Ni2MnIn (P42/mmc)

This crystal was derived from Ni2MnIn (Fm-3m) by rearranging the Mn and In atoms into a pattern of space group P42/mmc.

We optimised the atoms and lattice with plane-wave PBE in VASP, keeping the symmetry. For comparison we relaxed it with the machine-learned potential SevenNet-0.

Computing times, on virtual CPUs of a shared server
Method | k-points | One run
PBE (VASP) | 5×5×5 | 3.3 min on 8 CPUs
SevenNet-0 | n/a | under 1 s on 1 CPU
One run is the wall time to compute the 16-atom cell from scratch, at fixed geometry with those k-points, plus any analysis of its bands, orbitals and charges, which differs between methods.

The density of states is a broadened average over interpolated bands, and can be 20% or more from the value at the Fermi level itself. The formation energy's elemental references include antiferromagnetic fcc Mn. The spins were started parallel, and another order may lie lower. The k-mesh alone can make changes of about 3% in the density of states, so its trend here is hardly resolved.

Tetragonal, P42/mmc (No. 131), with a = 6.161 Å, c = 5.933 Å
Mn 2c (0, 1/2, 0), 2b (1/2, 1/2, 0)
In 2a (0, 0, 0), 2d (1/2, 0, 0)
Ni 8n (0.266, 0.266, 1/4)

Formation energy (eV/atom): PBE gives −0.056, SevenNet-0 gives −0.073
Spin moment per atom (μB): PBE gives 1.12
Volume per atom (Å³): PBE gives 14.08, SevenNet-0 gives 14.06
Bulk modulus (GPa): SevenNet-0 gives 130
Density of states within 0.4 eV of E_F (states/eV per atom): PBE gives 0.68

It has no band gap in PBE, and the states at the Fermi level are mainly Ni d.

A sample of this composition has been made, with a cell that fits Fm-3m (Priolkar et al., 2011).

At 0 K, SevenNet-0 finds a vibration that is very soft or unstable. In PBE another ordering, of space group Fm-3m, lies 40 meV/atom lower.